Relaxed structures: Sn5SSe2Te2

Biaxial strain was applied to Sn5SSe2Te2 in the (100) plane. Positive strain is tensile. Indices refer to the conventional cell of the ordered crystal (Imm2). The atoms and the rest of the lattice relaxed, so that the only stress is the imposed one.

Sn5SSe2Te2 (Imm2), +1% biaxial strain in the (100) plane, relaxed in PBEsol (VASP):
{"group": "Imm2", "cell": {"a": 4.232, "b": 6.135, "c": 21.582}, "sites": [["S", "2b", 0, 0.5, 0.8056], ["Se", "2b", 0, 0.5, 0.198], ["Se", "2b", 0, 0.5, 0.9996], ["Sn", "2a", 0, 0, 0.0002], ["Sn", "2a", 0, 0, 0.2116], ["Sn", "2a", 0, 0, 0.3945], ["Sn", "2a", 0, 0, 0.5945], ["Sn", "2a", 0, 0, 0.7903], ["Te", "2b", 0, 0.5, 0.3978], ["Te", "2b", 0, 0.5, 0.6079]]}

Sn5SSe2Te2 (Imm2), +2% biaxial strain in the (100) plane, relaxed in PBEsol (VASP):
{"group": "Imm2", "cell": {"a": 4.21, "b": 6.196, "c": 21.796}, "sites": [["S", "2b", 0, 0.5, 0.8067], ["Se", "2b", 0, 0.5, 0.001], ["Se", "2b", 0, 0.5, 0.1997], ["Sn", "2a", 0, 0, 0.2101], ["Sn", "2a", 0, 0, 0.3927], ["Sn", "2a", 0, 0, 0.5932], ["Sn", "2a", 0, 0, 0.7897], ["Sn", "2a", 0, 0, 0.9994], ["Te", "2b", 0, 0.5, 0.3989], ["Te", "2b", 0, 0.5, 0.6085]]}

Sn5SSe2Te2 (Imm2), +3% biaxial strain in the (100) plane, relaxed in PBEsol (VASP):
{"group": "Imm2", "cell": {"a": 4.189, "b": 6.257, "c": 22.01}, "sites": [["S", "2b", 0, 0.5, 0.8074], ["Se", "2b", 0, 0.5, 0.0022], ["Se", "2b", 0, 0.5, 0.2012], ["Sn", "2a", 0, 0, 0.2089], ["Sn", "2a", 0, 0, 0.3912], ["Sn", "2a", 0, 0, 0.5923], ["Sn", "2a", 0, 0, 0.7894], ["Sn", "2a", 0, 0, 0.9987], ["Te", "2b", 0, 0.5, 0.3998], ["Te", "2b", 0, 0.5, 0.609]]}

Sn5SSe2Te2 (Imm2), +3% biaxial strain in the (100) plane, other dimensions held, relaxed in PBEsol (VASP):
{"group": "Imm2", "cell": {"a": 4.265, "b": 6.257, "c": 22.01}, "sites": [["S", "2b", 0, 0.5, 0.8078], ["Se", "2b", 0, 0.5, 0.0032], ["Se", "2b", 0, 0.5, 0.2024], ["Sn", "2a", 0, 0, 0.2079], ["Sn", "2a", 0, 0, 0.3899], ["Sn", "2a", 0, 0, 0.5915], ["Sn", "2a", 0, 0, 0.7891], ["Sn", "2a", 0, 0, 0.9982], ["Te", "2b", 0, 0.5, 0.4006], ["Te", "2b", 0, 0.5, 0.6094]]}
